Relaxed structures: InAlAsSb

One point defect at a time was put into InAlAsSb: As-on-Al antisite; As vacancy; In vacancy. The perfect cell has 32 atoms. Its lattice was held, and the atoms relaxed.

InAlAsSb (Pmn21), relaxed in r2SCAN:
{"group": "Pmn2_1", "cell": {"a": 4.34, "b": 7.45, "c": 7.13}, "sites": [["Al", "2a", 0, 0.4038, 0.4875], ["As", "2a", 0, 0.0891, 0.3878], ["In", "2a", 0, 0.0774, 0.0144], ["Sb", "2a", 0, 0.4278, 0.8614]]}

A neutral As-on-Al antisite in InAlAsSb (Pmn21), 32-atom cell, relaxed in r2SCAN:
32
Lattice="0 7.4499 7.1301 0 -7.4499 7.1301 8.6799 0 7.1301" pbc="T T T"
In 2.193 -0.614 3.458
As 0 3 3.668
As 0 0.526 4.4
As 4.325 0.67 4.367
In 0 -6.887 7.028
In 0 0.551 7.048
In 4.345 0.58 7.022
Al 2.193 -2.994 7.21
Al 2.173 4.447 7.237
As 2.184 -0.66 7.935
As 6.509 -0.66 7.934
Sb 0 -4.242 8.014
Sb 4.34 -4.266 8.12
Sb 0 3.177 8.11
Sb 4.34 3.184 8.12
In 6.487 -0.614 10.588
In 2.175 -0.537 10.584
Al 4.334 -4.451 10.776
Al 0 3.014 10.786
Al 4.346 2.999 10.776
As 0 0.671 11.496
As 4.355 0.67 11.497
Sb 6.497 -3.212 11.682
Sb 2.259 -3.107 11.715
Sb 2.183 4.238 11.682
Sb 6.421 4.343 11.715
In 4.335 0.58 14.152
Al 6.486 -2.994 14.34
Al 6.507 4.447 14.367
As 2.171 -0.66 15.064
As 6.496 -0.66 15.065
In 6.505 -0.537 17.714

A neutral As-on-Al antisite in InAlAsSb (Pmn21), 32-atom cell, relaxed in PBEsol:
32
Lattice="0 7.421 7.0992 0 -7.421 7.0992 8.6546 0 7.0992" pbc="T T T"
In 2.186 -0.613 3.441
As 0 2.991 3.648
As 4.313 0.656 4.348
As 0 0.529 4.375
In 0 -6.86 7.001
In 0 0.551 7.013
In 4.333 0.578 6.99
Al 2.19 -2.98 7.183
Al 2.162 4.427 7.207
As 6.489 -0.651 7.9
As 2.177 -0.646 7.901
Sb 0 -4.226 7.98
Sb 4.329 -4.252 8.081
Sb 0 3.16 8.079
Sb 4.326 3.169 8.081
In 6.469 -0.613 10.54
In 2.166 -0.536 10.538
Al 4.32 -4.435 10.73
Al 0 3.004 10.747
Al 4.335 2.986 10.73
As 4.342 0.656 11.447
As 0 0.662 11.452
Sb 6.476 -3.197 11.632
Sb 2.179 4.224 11.632
Sb 2.244 -3.097 11.659
Sb 6.411 4.324 11.659
In 4.322 0.578 14.089
Al 6.465 -2.98 14.282
Al 6.492 4.427 14.306
As 2.165 -0.651 14.999
As 6.478 -0.646 15
In 6.489 -0.536 17.637

A neutral As vacancy in InAlAsSb (Pmn21), 32-atom cell, relaxed in r2SCAN:
31
Lattice="0 7.4499 7.1301 0 -7.4499 7.1301 8.6799 0 7.1301" pbc="T T T"
In 2.17 -0.525 3.332
As 0.03 0.674 4.358
As 4.31 0.674 4.358
Al 2.17 -2.39 7.149
In 0.259 0.157 7.054
In 4.081 0.157 7.054
Al 2.17 4.359 7.255
As 6.544 -0.693 7.91
Sb 0.104 -4.07 8.071
Sb 4.236 -4.07 8.071
Sb 0.042 2.958 8.072
Sb 4.298 2.958 8.072
In 6.571 -0.599 10.564
Al 4.362 -4.436 10.728
Al 8.658 3.014 10.728
Al 0.019 3.065 10.748
Al 4.321 3.065 10.748
In 2.17 -0.531 11.168
As 4.423 0.727 11.506
Sb 2.17 -3.263 11.696
Sb 6.504 -3.19 11.684
Sb 6.516 4.26 11.684
Sb 2.17 4.361 11.667
In 8.671 -6.761 14.196
In 4.349 0.689 14.196
Al 6.436 -3.071 14.368
Al 6.584 4.379 14.368
As 2.17 -0.677 14.951
As 6.476 -0.693 15.04
In 6.449 -0.599 17.694
As 8.596 0.727 18.636

A neutral As vacancy in InAlAsSb (Pmn21), 32-atom cell, relaxed in PBEsol:
31
Lattice="0 7.421 7.0992 0 -7.421 7.0992 8.6546 0 7.0992" pbc="T T T"
In 2.164 -0.528 3.314
As 0.035 0.66 4.355
As 4.292 0.66 4.355
In 0.272 0.142 7.036
In 4.055 0.142 7.036
Al 2.164 -2.326 7.142
Al 2.164 4.342 7.225
As 6.522 -0.681 7.874
Sb 0.122 -4.046 8.024
Sb 4.205 -4.046 8.024
Sb 0.044 2.928 8.032
Sb 4.283 2.928 8.032
In 6.557 -0.599 10.519
Al 4.35 -4.425 10.674
Al 8.632 2.996 10.674
Al 0.024 3.063 10.703
Al 4.304 3.063 10.703
In 2.164 -0.534 11.093
As 4.415 0.721 11.447
Sb 2.164 -3.256 11.641
Sb 6.482 -3.179 11.636
Sb 6.5 4.242 11.636
Sb 2.164 4.351 11.639
In 8.648 -6.728 14.123
In 4.334 0.693 14.123
Al 6.417 -3.064 14.315
Al 6.565 4.357 14.315
As 2.164 -0.666 14.881
As 6.46 -0.681 14.973
In 6.425 -0.599 17.618
As 8.567 0.721 18.546

A neutral In vacancy in InAlAsSb (Pmn21), 32-atom cell, spin-polarized, relaxed in r2SCAN:
31
Lattice="0 7.4499 7.1301 0 -7.4499 7.1301 8.6799 0 7.1301" pbc="T T T"
In 2.17 -0.568 3.439
As 0.022 0.699 4.387
As 4.318 0.699 4.387
In 0.107 0.51 7.069
In 4.233 0.51 7.069
Al 2.17 -2.887 7.227
Al 2.17 4.492 7.248
As 6.505 -0.637 7.932
Sb 0.021 -4.264 8.09
Sb 4.319 -4.264 8.09
Sb 0.002 3.172 8.114
Sb 4.338 3.172 8.114
As 2.17 -0.665 8.224
In 6.465 -0.507 10.617
Al 4.349 -4.4 10.77
Al 0.024 2.877 10.804
Al 4.316 2.877 10.804
Al 8.671 3.05 10.77
As 0.19 0.503 11.413
As 4.149 0.503 11.413
Sb 6.555 -3.176 11.67
Sb 2.17 -3.097 11.686
Sb 2.17 4.257 11.672
Sb 6.464 4.274 11.67
In 8.653 -6.864 14.045
In 4.367 0.586 14.045
Al 6.513 -2.99 14.357
Al 6.507 4.46 14.357
As 2.17 -0.602 15.047
As 6.515 -0.637 15.062
In 6.555 -0.507 17.747

A neutral In vacancy in InAlAsSb (Pmn21), 32-atom cell, spin-polarized, relaxed in PBEsol:
31
Lattice="0 7.421 7.0992 0 -7.421 7.0992 8.6546 0 7.0992" pbc="T T T"
In 2.164 -0.568 3.431
Al 0.051 3.085 3.654
As 0.034 0.71 4.387
As 4.293 0.71 4.387
In 0.118 0.486 7.058
In 4.21 0.486 7.058
Al 2.164 4.478 7.133
Al 2.164 -2.865 7.207
As 6.494 -0.632 7.905
Sb 0.027 -4.264 8.063
Sb 4.3 -4.263 8.063
Sb 0.017 3.155 8.065
Sb 4.311 3.155 8.065
As 2.164 -0.664 8.297
In 6.461 -0.502 10.586
Al 4.276 -4.336 10.753
Al 0.038 2.827 10.752
Al 4.289 2.827 10.752
As 0.246 0.419 11.332
As 4.081 0.419 11.332
Sb 2.164 -2.812 11.53
Sb 6.545 -3.181 11.61
Sb 2.164 4.231 11.628
Sb 6.436 4.24 11.61
In 8.636 -6.847 13.964
In 4.346 0.574 13.964
Al 6.5 -2.988 14.296
Al 6.482 4.433 14.296
As 2.164 -0.604 14.989
As 6.488 -0.632 15.004
In 6.521 -0.502 17.685
